Trigonal InC3O6H3 from first principles

This crystal was built from YC3O6H3 (R3m) by replacing Y by In.

How was it computed?
r2SCAN: meta-GGA DFT (our DFT code), gave the structure
HSE06: hybrid DFT (our DFT code), at the r2SCAN geometry
PBEsol: plane-wave DFT (our DFT code), relaxed for itself

Computing times, on virtual CPUs of a shared AMD EPYC server
Method | k-points | One run
r2SCAN (our DFT code) | 7×7×7 | 43 s on 1 CPU
PBEsol (our DFT code) | 7×7×7 | 26 s on 1 CPU
r2SCAN (our DFT code, second run) | 7×7×7 | 30 s on 1 CPU
HSE06 (our DFT code) | 4×4×4 | 75 s on 1 CPU
DD-RSH-CAM (our DFT code) | 4×4×4 | 1.7 min on 1 CPU
HSE06+BSE (VASP) | 6×6×6 | not given
One run is the wall time to compute the 13-atom cell from scratch, at fixed geometry with those k-points, plus any analysis of its bands, orbitals and charges, which differs between methods. One run of DD-RSH-CAM (our DFT code) leaves out the run for its permittivity. The time of a method with +BSE in its name includes its semilocal bands and screening, but not the run whose gap it borrows.

A machine-learned potential finds that this structure, once disturbed, distorts and gains at least 55 meV per atom. The formation energy's elemental references include diamond-cubic C.

Where are the atoms?
{"space_group": "R3m (No. 160, hexagonal axes)", "abc_angstrom": [10.045, 10.045, 3.973], "angles": [90, 90, 120], "sites": [["H", "9b", 0.1774, 0.3547, 0.196], ["C", "9b", 0.0195, 0.5098, 0.1221], ["O", "9b", 0.2567, 0.1283, 0.0263], ["O", "9b", 0.0852, 0.1705, 0.5004], ["In", "3a", 0, 0, 0.001]]}

What is known of its stability?
At 0 K, r2SCAN finds no imaginary vibration at the zone centre.

What does the calculation predict?
Band gap (eV): r2SCAN gives 3.22, HSE06 gives 4.33, PBEsol gives 2.46
Formation energy (eV/atom): r2SCAN gives −1.052, PBEsol gives −0.997
Volume per atom (Å³): r2SCAN gives 8.90, PBEsol gives 8.88
Mean static permittivity: r2SCAN gives 18.8, PBEsol gives 15.9

In r2SCAN the gap is indirect; the valence edge is mainly O p; the conduction edge is mainly In s. The hybrid DD-RSH-CAM in our DFT code disagrees on the band gap, giving 6.43 eV. The machine-learned potential MACE-MPA-0 has no result, as its cell changes shape by over a third as it relaxes. Excitons were added by the Bethe-Salpeter equation (HSE06+BSE, in VASP), on r2SCAN bands moved rigidly to the gap of HSE06. In tests, such excitons' binding energies lay 10 to 90% above those of published calculations. The ions are held still. In a polar crystal their screening weakens the real binding, at times severalfold if it is well under 1 eV. The equation's k-mesh and limited bands can put its refractive index 5% off, or 10% near the absorption edge. HSE06's gap is often 1 to 3 eV too narrow in a wide-gap crystal, and about 1 eV in a thin film, which puts the excitons too low by as much, and an index up to 15% too high. In HSE06+BSE, the lowest direct exciton's binding energy is 1.17 eV, the lowest bright exciton's energy is 4.36 eV and the mean refractive index at 589 nm is 1.90. The binding energy counts from the smallest direct gap, and that exciton is dark or weak.